Relaxed structures: Ti8Ir

In Ti8Ir at 12 GPa, every Ir atom was replaced by Co, Ni, Ru or Rh. Each began in the structure of Ti8Ir, and the atoms and the lattice relaxed at 12 GPa within its symmetry.

Ti8Ir (I4/mmm), at 12 GPa, relaxed in SOGGA11 (VASP):
{"group": "I4/mmm", "cell": {"a": 9.724, "c": 3.02}, "sites": [["Ir", "2a", 0, 0, 0], ["Ti", "8h", 0.1607, 0.1607, 0.5], ["Ti", "8i", 0, 0.3345, 0]]}

Ti8Co (I4/mmm), at 12 GPa, relaxed in r2SCAN (VASP):
{"group": "I4/mmm", "cell": {"a": 9.511, "c": 2.942}, "sites": [["Co", "2a", 0, 0, 0], ["Ti", "8h", 0.1568, 0.1568, 0.5], ["Ti", "8i", 0, 0.3337, 0]]}

Ti8Co (I4/mmm), at 12 GPa, relaxed in PBEsol (VASP):
{"group": "I4/mmm", "cell": {"a": 9.414, "c": 2.888}, "sites": [["Co", "2a", 0, 0, 0], ["Ti", "8h", 0.1574, 0.1574, 0.5], ["Ti", "8i", 0, 0.3325, 0]]}

Ti8Co (I4/mmm), at 12 GPa, relaxed in SOGGA11 (VASP):
{"group": "I4/mmm", "cell": {"a": 9.666, "c": 2.997}, "sites": [["Co", "2a", 0, 0, 0], ["Ti", "8h", 0.1574, 0.1574, 0.5], ["Ti", "8i", 0, 0.3337, 0]]}

Ti8Ni (I4/mmm), at 12 GPa, relaxed in r2SCAN (VASP):
{"group": "I4/mmm", "cell": {"a": 9.52, "c": 2.95}, "sites": [["Ni", "2a", 0, 0, 0], ["Ti", "8h", 0.16, 0.16, 0.5], ["Ti", "8i", 0, 0.3331, 0]]}

Ti8Ni (I4/mmm), at 12 GPa, relaxed in PBEsol (VASP):
{"group": "I4/mmm", "cell": {"a": 9.435, "c": 2.89}, "sites": [["Ni", "2a", 0, 0, 0], ["Ti", "8h", 0.1604, 0.1604, 0.5], ["Ti", "8i", 0, 0.3319, 0]]}

Ti8Ni (I4/mmm), at 12 GPa, relaxed in SOGGA11 (VASP):
{"group": "I4/mmm", "cell": {"a": 9.689, "c": 3.004}, "sites": [["Ni", "2a", 0, 0, 0], ["Ti", "8h", 0.1609, 0.1609, 0.5], ["Ti", "8i", 0, 0.3332, 0]]}

Ti8Ru (I4/mmm), at 12 GPa, relaxed in r2SCAN (VASP):
{"group": "I4/mmm", "cell": {"a": 9.565, "c": 2.993}, "sites": [["Ru", "2a", 0, 0, 0], ["Ti", "8h", 0.1589, 0.1589, 0.5], ["Ti", "8i", 0, 0.3353, 0]]}

Ti8Ru (I4/mmm), at 12 GPa, relaxed in PBEsol (VASP):
{"group": "I4/mmm", "cell": {"a": 9.466, "c": 2.942}, "sites": [["Ru", "2a", 0, 0, 0], ["Ti", "8h", 0.1596, 0.1596, 0.5], ["Ti", "8i", 0, 0.3345, 0]]}

Ti8Ru (I4/mmm), at 12 GPa, relaxed in SOGGA11 (VASP):
{"group": "I4/mmm", "cell": {"a": 9.699, "c": 3.033}, "sites": [["Ru", "2a", 0, 0, 0], ["Ti", "8h", 0.158, 0.158, 0.5], ["Ti", "8i", 0, 0.3349, 0]]}

Ti8Rh (I4/mmm), at 12 GPa, relaxed in r2SCAN (VASP):
{"group": "I4/mmm", "cell": {"a": 9.578, "c": 2.978}, "sites": [["Rh", "2a", 0, 0, 0], ["Ti", "8h", 0.1616, 0.1616, 0.5], ["Ti", "8i", 0, 0.3346, 0]]}

Ti8Rh (I4/mmm), at 12 GPa, relaxed in PBEsol (VASP):
{"group": "I4/mmm", "cell": {"a": 9.484, "c": 2.927}, "sites": [["Rh", "2a", 0, 0, 0], ["Ti", "8h", 0.1622, 0.1622, 0.5], ["Ti", "8i", 0, 0.3336, 0]]}

Ti8Rh (I4/mmm), at 12 GPa, relaxed in SOGGA11 (VASP):
{"group": "I4/mmm", "cell": {"a": 9.706, "c": 3.026}, "sites": [["Rh", "2a", 0, 0, 0], ["Ti", "8h", 0.1607, 0.1607, 0.5], ["Ti", "8i", 0, 0.3343, 0]]}
